Relaxed structures from a DFT study of SiGe (F-43m) with Sn on 3.7% of the Ge sites (8.7×10²⁰ cm⁻³); ordered alloy, periodic array of neutral dopants, at the undoped r2SCAN lattice

They can include metastable forms, forms that only their symmetry keeps from distorting, and reference structures, such as a clean host or a free molecule. Many lattices were held, and may come from another functional.

A doped cell (Ge26SnSi27), relaxed in r2SCAN on the undoped crystal's lattice:
{"group": "F-43m", "cell": {"a": 16.64}, "sites": [["Ge", "16e", 0.1666, 0.1666, 0.6666], ["Ge", "16e", 0.1666, 0.1666, 0.3334], ["Ge", "24f", 0, 0, 0.3334], ["Ge", "48h", 0, 0.1677, 0.8323], ["Si", "4c", 0.25, 0.25, 0.25], ["Si", "16e", 0.0833, 0.0833, 0.5833], ["Si", "16e", 0.0875, 0.0875, 0.9125], ["Si", "24g", 0.0833, 0.25, 0.75], ["Si", "48h", 0.0833, 0.0833, 0.25], ["Sn", "4a", 0, 0, 0]]}
